Relaxed structures: Hf4RhCu

Films of Hf4RhCu were cut with (110) or (101) faces. Each has the bulk's composition, and bare surfaces. The in-plane lattice was held at the bulk's, and all atoms relaxed.

Hf4RhCu (P4/mmm), relaxed in PBEsol:
{"group": "P4/mmm", "cell": {"a": 3.189, "c": 10.741}, "sites": [["Cu", "1d", 0.5, 0.5, 0.5], ["Hf", "2g", 0, 0, 0.3426], ["Hf", "2h", 0.5, 0.5, 0.1537], ["Rh", "1a", 0, 0, 0]]}

The (110) surface of Hf4RhCu (P4/mmm), 9.0 Å film, relaxed in r2SCAN:
24
Lattice="10.8633 0 0 0 4.5372 0 0 0 19.7646" pbc="T T F"
Hf 1.569 0 6.515
Hf 9.294 0 6.515
Rh 0 2.269 6.607
Hf 3.815 2.269 6.623
Hf 7.048 2.269 6.623
Cu 5.432 0 6.676
Rh 0 0 8.708
Hf 3.672 0 8.731
Hf 7.191 0 8.731
Hf 1.675 2.269 8.718
Cu 5.432 2.269 8.728
Hf 9.189 2.269 8.718
Hf 1.675 0 11.047
Cu 5.432 0 11.036
Hf 9.189 0 11.047
Hf 3.672 2.269 11.034
Hf 7.191 2.269 11.034
Rh 0 2.269 11.057
Hf 3.815 0 13.141
Hf 7.048 0 13.141
Cu 5.432 2.269 13.089
Rh 0 0 13.157
Hf 1.569 2.269 13.25
Hf 9.294 2.269 13.25

The (110) surface of Hf4RhCu (P4/mmm), 9.0 Å film, relaxed in PBEsol:
24
Lattice="10.7413 0 0 0 4.5096 0 0 0 19.7646" pbc="T T F"
Hf 1.557 0 6.527
Hf 9.184 0 6.527
Rh 0 2.255 6.612
Hf 3.777 2.255 6.646
Hf 6.964 2.255 6.646
Cu 5.371 0 6.687
Rh 0 0 8.712
Hf 3.63 0 8.732
Hf 7.111 0 8.732
Hf 1.657 2.255 8.722
Hf 9.084 2.255 8.722
Cu 5.371 2.255 8.781
Hf 1.657 0 11.043
Cu 5.371 0 10.983
Hf 9.084 0 11.043
Hf 3.63 2.255 11.033
Hf 7.111 2.255 11.033
Rh 0 2.255 11.052
Hf 3.777 0 13.119
Hf 6.964 0 13.119
Cu 5.371 2.255 13.078
Rh 0 0 13.152
Hf 1.557 2.255 13.238
Hf 9.184 2.255 13.238

The (101) surface of Hf4RhCu (P4/mmm), 12.2 Å film, relaxed in r2SCAN:
24
Lattice="11.3272 0 0 0 3.2083 0 0 0 24.2882" pbc="T T F"
Hf 6.617 0 6.638
Hf 0.921 1.604 6.556
Cu 4.67 1.604 7.65
Rh 10.561 0 7.66
Hf 2.571 0 8.517
Hf 8.37 1.604 8.483
Hf 5.94 0 9.559
Hf 0.214 1.604 9.603
Cu 3.766 1.604 10.507
Rh 9.424 0 10.599
Hf 1.762 0 11.707
Hf 7.444 1.604 11.66
Hf 4.978 0 12.582
Hf 10.623 1.604 12.629
Rh 8.643 0 13.689
Cu 2.974 1.604 13.782
Hf 0.8 0 14.729
Hf 6.526 1.604 14.685
Hf 4.169 0 15.771
Hf 9.697 1.604 15.805
Rh 7.506 0 16.628
Cu 2.07 1.604 16.639
Hf 0.123 0 17.65
Hf 5.819 1.604 17.732

The (101) surface of Hf4RhCu (P4/mmm), 12.2 Å film, relaxed in PBEsol:
24
Lattice="11.2046 0 0 0 3.1888 0 0 0 24.2882" pbc="T T F"
Hf 1.012 1.594 6.601
Hf 6.595 0 6.671
Cu 4.614 1.594 7.636
Rh 10.495 0 7.664
Hf 8.312 1.594 8.508
Hf 2.567 0 8.58
Hf 5.895 0 9.554
Hf 0.219 1.594 9.618
Cu 3.761 1.594 10.548
Rh 9.329 0 10.61
Hf 1.741 0 11.712
Hf 7.358 1.594 11.654
Hf 4.926 0 12.576
Hf 10.514 1.594 12.634
Rh 8.542 0 13.678
Cu 2.906 1.594 13.74
Hf 0.772 0 14.734
Hf 6.448 1.594 14.67
Hf 4.1 0 15.709
Hf 9.56 1.594 15.78
Rh 7.376 0 16.624
Cu 2.053 1.594 16.652
Hf 0.072 0 17.617
Hf 5.655 1.594 17.687
